Relaxed structures: TiCo

Films of TiCo with (100) faces were cut to different thicknesses. Each has the bulk's composition, and bare surfaces. The in-plane lattice was held at the bulk's, and all atoms relaxed.

TiCo (Pnma), relaxed in r2SCAN+rVV10:
{"group": "Pnma", "cell": {"a": 5.178, "b": 4.088, "c": 4.859}, "sites": [["Co", "4c", 0.0647, 0.25, 0.6546], ["Ti", "4c", 0.1605, 0.25, 0.1316]]}

The (100) surface of TiCo (Pnma), 5.2 Å film, relaxed in r2SCAN:
8
Lattice="4.092 0 0 0 4.8605 0 0 0 17.2921" pbc="T T F"
Ti 1.023 1.733 6.547
Co 1.023 4.033 7.24
Co 3.069 0.821 7.602
Ti 3.069 3.134 8.134
Ti 1.023 0.704 9.158
Co 1.023 3.251 9.691
Co 3.069 1.603 10.052
Ti 3.069 4.163 10.745

The (100) surface of TiCo (Pnma), 5.2 Å film, relaxed in PBEsol:
8
Lattice="4.0666 0 0 0 4.8344 0 0 0 17.2921" pbc="T T F"
Ti 1.017 1.737 6.55
Co 1.017 4.003 7.248
Co 3.05 0.813 7.589
Ti 3.05 3.116 8.151
Ti 1.017 0.698 9.141
Co 1.017 3.23 9.703
Co 3.05 1.586 10.045
Ti 3.05 4.154 10.742

The (100) surface of TiCo (Pnma), 5.2 Å film, relaxed in r2SCAN+rVV10:
8
Lattice="4.0873 0 0 0 4.857 0 0 0 17.2921" pbc="T T F"
Ti 1.022 1.73 6.55
Co 1.022 4.032 7.244
Co 3.066 0.819 7.607
Ti 3.066 3.133 8.134
Ti 1.022 0.705 9.158
Co 1.022 3.247 9.685
Co 3.066 1.603 10.048
Ti 3.066 4.158 10.742

The (100) surface of TiCo (Pnma), 7.8 Å film, relaxed in r2SCAN:
12
Lattice="4.092 0 0 0 4.8605 0 0 0 19.8887" pbc="T T F"
Ti 1.023 1.757 6.527
Co 1.023 4.066 7.181
Co 3.069 0.832 7.592
Ti 3.069 3.133 8.139
Ti 1.023 0.668 9.081
Co 1.023 3.217 9.662
Co 3.069 1.644 10.227
Ti 3.069 4.192 10.808
Ti 1.023 1.728 11.749
Co 1.023 4.028 12.297
Co 3.069 0.794 12.708
Ti 3.069 3.103 13.361

The (100) surface of TiCo (Pnma), 7.8 Å film, relaxed in PBEsol:
12
Lattice="4.0666 0 0 0 4.8344 0 0 0 19.8887" pbc="T T F"
Ti 1.017 1.76 6.536
Co 1.017 4.041 7.202
Co 3.05 0.825 7.587
Ti 3.05 3.109 8.156
Ti 1.017 0.672 9.077
Co 1.017 3.2 9.673
Co 3.05 1.635 10.215
Ti 3.05 4.162 10.812
Ti 1.017 1.725 11.733
Co 1.017 4.01 12.301
Co 3.05 0.793 12.687
Ti 3.05 3.074 13.353

The (100) surface of TiCo (Pnma), 7.8 Å film, relaxed in r2SCAN+rVV10:
12
Lattice="4.0873 0 0 0 4.857 0 0 0 19.8887" pbc="T T F"
Ti 1.022 1.753 6.539
Co 1.022 4.065 7.19
Co 3.066 0.828 7.608
Ti 3.066 3.131 8.145
Ti 1.022 0.668 9.089
Co 1.022 3.212 9.661
Co 3.066 1.645 10.228
Ti 3.066 4.189 10.8
Ti 1.022 1.726 11.744
Co 1.022 4.029 12.281
Co 3.066 0.792 12.699
Ti 3.066 3.104 13.35

The (100) surface of TiCo (Pnma), 10.4 Å film, relaxed in r2SCAN:
16
Lattice="4.092 0 0 0 4.8605 0 0 0 22.4852" pbc="T T F"
Ti 1.023 1.759 6.526
Co 1.023 4.076 7.151
Co 3.069 0.824 7.585
Ti 3.069 3.132 8.127
Ti 1.023 0.623 9.066
Co 1.023 3.196 9.656
Co 3.069 1.637 10.212
Ti 3.069 4.195 10.822
Ti 1.023 1.765 11.663
Co 1.023 4.067 12.273
Co 3.069 0.766 12.829
Ti 3.069 3.053 13.419
Ti 1.023 0.702 14.358
Co 1.023 3.254 14.9
Co 3.069 1.645 15.335
Ti 3.069 4.189 15.959

The (100) surface of TiCo (Pnma), 10.4 Å film, relaxed in PBEsol:
16
Lattice="4.0666 0 0 0 4.8344 0 0 0 22.4852" pbc="T T F"
Ti 1.017 1.757 6.545
Co 1.017 4.043 7.178
Co 3.05 0.813 7.594
Ti 3.05 3.108 8.148
Ti 1.017 0.629 9.072
Co 1.017 3.18 9.674
Co 3.05 1.631 10.213
Ti 3.05 4.174 10.824
Ti 1.017 1.757 11.661
Co 1.017 4.049 12.272
Co 3.05 0.763 12.811
Ti 3.05 3.046 13.413
Ti 1.017 0.691 14.338
Co 1.017 3.231 14.892
Co 3.05 1.626 15.308
Ti 3.05 4.175 15.941

The (100) surface of TiCo (Pnma), 10.4 Å film, relaxed in r2SCAN+rVV10:
16
Lattice="4.0873 0 0 0 4.857 0 0 0 22.4852" pbc="T T F"
Ti 1.022 1.756 6.547
Co 1.022 4.077 7.168
Co 3.066 0.82 7.609
Ti 3.066 3.132 8.141
Ti 1.022 0.622 9.083
Co 1.022 3.19 9.66
Co 3.066 1.639 10.222
Ti 3.066 4.193 10.821
Ti 1.022 1.764 11.664
Co 1.022 4.067 12.263
Co 3.066 0.761 12.826
Ti 3.066 3.05 13.403
Ti 1.022 0.703 14.344
Co 1.022 3.249 14.877
Co 3.066 1.648 15.318
Ti 3.066 4.185 15.938

The (100) surface of TiCo (Pnma), 13.0 Å film, relaxed in r2SCAN:
20
Lattice="4.092 0 0 0 4.8605 0 0 0 25.0818" pbc="T T F"
Ti 1.023 1.785 6.515
Co 1.023 4.109 7.134
Co 3.069 0.858 7.579
Ti 3.069 3.17 8.106
Ti 1.023 0.647 9.06
Co 1.023 3.206 9.626
Co 3.069 1.653 10.201
Ti 3.069 4.206 10.804
Ti 1.023 1.797 11.654
Co 1.023 4.08 12.261
Co 3.069 0.78 12.82
Ti 3.069 3.063 13.428
Ti 1.023 0.654 14.278
Co 1.023 3.208 14.881
Co 3.069 1.655 15.456
Ti 3.069 4.214 16.021
Ti 1.023 1.691 16.976
Co 1.023 4.003 17.503
Co 3.069 0.751 17.948
Ti 3.069 3.075 18.567

The (100) surface of TiCo (Pnma), 13.0 Å film, relaxed in PBEsol:
20
Lattice="4.0666 0 0 0 4.8344 0 0 0 25.0818" pbc="T T F"
Ti 1.017 1.779 6.541
Co 1.017 4.071 7.167
Co 3.05 0.842 7.594
Ti 3.05 3.139 8.134
Ti 1.017 0.649 9.072
Co 1.017 3.188 9.653
Co 3.05 1.645 10.208
Ti 3.05 4.181 10.812
Ti 1.017 1.785 11.658
Co 1.017 4.06 12.27
Co 3.05 0.774 12.812
Ti 3.05 3.049 13.424
Ti 1.017 0.653 14.269
Co 1.017 3.19 14.873
Co 3.05 1.646 15.429
Ti 3.05 4.185 16.01
Ti 1.017 1.695 16.948
Co 1.017 3.993 17.488
Co 3.05 0.763 17.915
Ti 3.05 3.055 18.541

The (100) surface of TiCo (Pnma), 13.0 Å film, relaxed in r2SCAN+rVV10:
20
Lattice="4.0873 0 0 0 4.857 0 0 0 25.0818" pbc="T T F"
Ti 1.022 1.784 6.546
Co 1.022 4.111 7.162
Co 3.066 0.856 7.613
Ti 3.066 3.169 8.129
Ti 1.022 0.648 9.088
Co 1.022 3.201 9.638
Co 3.066 1.658 10.223
Ti 3.066 4.205 10.81
Ti 1.022 1.796 11.666
Co 1.022 4.082 12.255
Co 3.066 0.775 12.827
Ti 3.066 3.061 13.416
Ti 1.022 0.652 14.271
Co 1.022 3.199 14.859
Co 3.066 1.656 15.443
Ti 3.066 4.209 15.994
Ti 1.022 1.688 16.953
Co 1.022 4.001 17.469
Co 3.066 0.746 17.92
Ti 3.066 3.074 18.536
